Relaxed structures: FeRh4ZnIn2

The amount of Sn in FeRh4ZnIn2 was varied, by putting it in place of one In atom (site 1 of 2) in cells of 32 and 16 atoms. In each cell the atoms and the lattice relaxed.

FeRh4ZnIn2 (P4/mmm), spin-polarized, relaxed in HSE06:
{"group": "P4/mmm", "cell": {"a": 4.384, "c": 6.205}, "sites": [["Fe", "1a", 0, 0, 0], ["In", "1b", 0, 0, 0.5], ["In", "1c", 0.5, 0.5, 0], ["Rh", "4i", 0, 0.5, 0.2478], ["Zn", "1d", 0.5, 0.5, 0.5]]}

FeRh4ZnIn2 (P4/mmm), spin-polarized, relaxed in HSEsol:
{"group": "P4/mmm", "cell": {"a": 4.342, "c": 6.148}, "sites": [["Fe", "1a", 0, 0, 0], ["In", "1b", 0, 0, 0.5], ["In", "1c", 0.5, 0.5, 0], ["Rh", "4i", 0, 0.5, 0.248], ["Zn", "1d", 0.5, 0.5, 0.5]]}

Sn substituting for In (site 1 of 2) in FeRh4ZnIn2 (P4/mmm), 12.5% Sn, spin-polarized, relaxed in PBEsol:
{"group": "I4/mmm", "cell": {"a": 8.725, "c": 12.338}, "sites": [["Fe", "4d", 0, 0.5, 0.25], ["Fe", "4e", 0, 0, 0.2481], ["In", "2a", 0, 0, 0], ["In", "4c", 0, 0.5, 0], ["In", "8f", 0.25, 0.25, 0.25], ["Rh", "16n", 0, 0.2477, 0.3751], ["Rh", "16n", 0, 0.2506, 0.1265], ["Sn", "2b", 0, 0, 0.5], ["Zn", "8h", 0.2479, 0.2479, 0]]}

Sn substituting for In (site 1 of 2) in FeRh4ZnIn2 (P4/mmm), 12.5% Sn, spin-polarized, relaxed in r2SCAN:
{"group": "I4/mmm", "cell": {"a": 8.774, "c": 12.392}, "sites": [["Fe", "4d", 0, 0.5, 0.25], ["Fe", "4e", 0, 0, 0.2483], ["In", "2a", 0, 0, 0], ["In", "4c", 0, 0.5, 0], ["In", "8f", 0.25, 0.25, 0.25], ["Rh", "16n", 0, 0.2477, 0.3752], ["Rh", "16n", 0, 0.2506, 0.1264], ["Sn", "2b", 0, 0, 0.5], ["Zn", "8h", 0.2478, 0.2478, 0]]}

Sn substituting for In (site 1 of 2) in FeRh4ZnIn2 (P4/mmm), 25% Sn, spin-polarized, relaxed in PBEsol:
{"group": "I4/mmm", "cell": {"a": 6.176, "c": 12.316}, "sites": [["Fe", "4e", 0, 0, 0.2521], ["In", "2b", 0, 0, 0.5], ["In", "4d", 0, 0.5, 0.25], ["Rh", "16m", 0.2479, 0.2479, 0.1253], ["Sn", "2a", 0, 0, 0], ["Zn", "4c", 0, 0.5, 0]]}

Sn substituting for In (site 1 of 2) in FeRh4ZnIn2 (P4/mmm), 25% Sn, spin-polarized, relaxed in r2SCAN:
{"group": "I4/mmm", "cell": {"a": 6.211, "c": 12.373}, "sites": [["Fe", "4e", 0, 0, 0.2519], ["In", "2b", 0, 0, 0.5], ["In", "4d", 0, 0.5, 0.25], ["Rh", "16m", 0.2478, 0.2478, 0.1252], ["Sn", "2a", 0, 0, 0], ["Zn", "4c", 0, 0.5, 0]]}

Sn substituting for In (site 1 of 2) in FeRh4ZnIn2 (P4/mmm), 25% Sn, spin-polarized, relaxed in HSE06:
{"group": "I4/mmm", "cell": {"a": 6.209, "c": 12.372}, "sites": [["Fe", "4e", 0, 0, 0.2519], ["In", "2b", 0, 0, 0.5], ["In", "4d", 0, 0.5, 0.25], ["Rh", "16m", 0.2476, 0.2476, 0.1252], ["Sn", "2a", 0, 0, 0], ["Zn", "4c", 0, 0.5, 0]]}

Sn substituting for In (site 1 of 2) in FeRh4ZnIn2 (P4/mmm), 25% Sn, spin-polarized, relaxed in HSEsol:
{"group": "I4/mmm", "cell": {"a": 6.151, "c": 12.261}, "sites": [["Fe", "4e", 0, 0, 0.2519], ["In", "2b", 0, 0, 0.5], ["In", "4d", 0, 0.5, 0.25], ["Rh", "16m", 0.2478, 0.2478, 0.1252], ["Sn", "2a", 0, 0, 0], ["Zn", "4c", 0, 0.5, 0]]}
